Relaxed structures: Ge4SSeTe2

One point defect at a time was put into Ge4SSeTe2: Ge vacancy (next to 1 Se and 2 Te); Te-on-Se antisite; Te vacancy (site 1 of 2). The perfect cell has 32 atoms. Its lattice was held, and the atoms relaxed.

Ge4SSeTe2 (Pm), relaxed in rVV10:
{"group": "Pm", "cell": {"a": 4.591, "b": 4.064, "c": 11.614, "beta": 90.92}, "sites": [["Ge", "1a", 0.0785, 0, 0.1291], ["Ge", "1a", 0.4222, 0, 0.643], ["Ge", "1b", 0.6456, 0.5, 0.3746], ["Ge", "1b", 0.839, 0.5, 0.8775], ["S", "1a", 0.502, 0, 0.8509], ["Se", "1a", 0.0153, 0, 0.3509], ["Te", "1b", 0.4983, 0.5, 0.1341], ["Te", "1b", 0.9992, 0.5, 0.6398]]}

A neutral Ge vacancy (next to 1 Se and 2 Te) in Ge4SSeTe2 (Pm), 32-atom cell, relaxed in rVV10:
31
Lattice="9.1815 0 -0.0763 4.5908 -8.1276 -0.0381 -4.5014 0 -11.5754" pbc="T T T"
Ge 1.847 -6.133 -10.198
Ge 6.256 -6.124 -10.242
Ge -2.744 -1.995 -10.16
Ge 1.665 -2.003 -10.204
S 3.259 0 -10.067
S -1.255 -4.05 -9.993
S 3.336 -4.077 -10.031
S -1.127 0 -9.978
Ge 3.552 -4.078 -7.567
Ge 8.142 -4.049 -7.605
Ge 3.495 0 -7.62
Ge -1.002 0 -7.371
Te 0.924 -6.104 -7.286
Te 5.515 -2.023 -7.324
Te 5.567 -6.078 -7.236
Te 0.976 -2.05 -7.198
Ge 9.84 -6.078 -4.426
Ge 5.249 -2.049 -4.388
Ge 5.094 -6.195 -4.323
Se 8.057 -4.035 -4.279
Ge 0.503 -1.933 -4.285
Se 3.534 0 -4.271
Se 3.466 -4.093 -4.241
Se -1.225 0 -4.24
Ge 8.132 -4.146 -1.626
Ge 3.542 -3.982 -1.588
Ge 3.596 0 -1.635
Te 6.027 -6.141 -1.466
Te 10.439 -6.1 -1.487
Te 1.436 -1.987 -1.428
Te 5.848 -2.028 -1.449

A neutral Te-on-Se antisite in Ge4SSeTe2 (Pm), 32-atom cell, relaxed in rVV10:
32
Lattice="9.1815 0 -0.0763 4.5908 -8.1276 -0.0381 -4.5014 0 -11.5754" pbc="T T T"
Ge 5.408 -2.034 -10.251
Ge 0.817 -6.094 -10.213
Ge 5.416 -6.094 -10.245
Ge 0.825 -2.033 -10.207
S 6.958 -4.063 -9.952
S 2.367 -4.064 -9.914
S -2.234 0 -9.867
S 2.368 0 -9.936
Te 4.658 -6.1 -7.476
Te 9.247 -6.088 -7.526
Ge 2.715 -4.067 -7.503
Ge 7.305 -4.061 -7.542
Te 4.657 -2.04 -7.488
Ge -1.882 0 -7.459
Ge 2.719 0 -7.527
Te 0.067 -2.028 -7.438
Ge 6.241 -6.105 -4.392
Ge 1.732 -5.974 -4.381
Ge 6.323 -2.154 -4.419
Ge 1.65 -2.023 -4.353
Te 4.501 0 -4.153
Se 4.548 -4.073 -4.085
Se 9.138 -4.055 -4.123
Se -0.042 0 -4.077
Te 11.504 -6.093 -1.67
Te 6.874 -6.086 -1.591
Te 2.283 -2.041 -1.553
Te 6.913 -2.035 -1.632
Ge 4.234 -4.056 -1.498
Ge 8.825 -4.072 -1.537
Ge -0.348 0 -1.499
Ge 4.184 0 -1.376

A neutral Te vacancy (site 1 of 2) in Ge4SSeTe2 (Pm), 32-atom cell, relaxed in rVV10:
31
Lattice="9.1815 0 -0.0763 4.5908 -8.1276 -0.0381 -4.5014 0 -11.5754" pbc="T T T"
Ge 5.4 -6.096 -10.252
Ge 0.768 -6.096 -10.192
Ge 0.782 -2.016 -10.196
Ge 5.373 -2.048 -10.234
S 6.956 -8.104 -9.982
S 6.956 -4.087 -9.982
S 2.324 -4.044 -9.942
S -2.267 -0.02 -9.904
Ge 7.328 -8.116 -7.563
Ge 7.328 -4.075 -7.563
Te 4.625 -6.096 -7.539
Te 9.283 -6.096 -7.495
Ge 2.683 -4.058 -7.53
Te 4.657 -2.039 -7.461
Ge -1.908 -0.006 -7.492
Te 0.066 -2.025 -7.423
Ge 6.224 -6.096 -4.469
Ge 1.713 -2.05 -4.282
Ge 6.304 -2.014 -4.32
Se 4.504 -8.1 -4.106
Se 9.34 -8.062 -4.098
Se 4.504 -4.092 -4.106
Se 9.34 -4.129 -4.098
Ge 2.053 -6.096 -3.963
Ge 3.857 -7.661 -1.661
Te 6.907 -6.096 -1.704
Ge 3.857 -4.53 -1.661
Ge 8.882 -4.055 -1.562
Te 6.94 -1.961 -1.581
Te 2.349 -2.103 -1.543
Ge 4.291 -0.009 -1.524
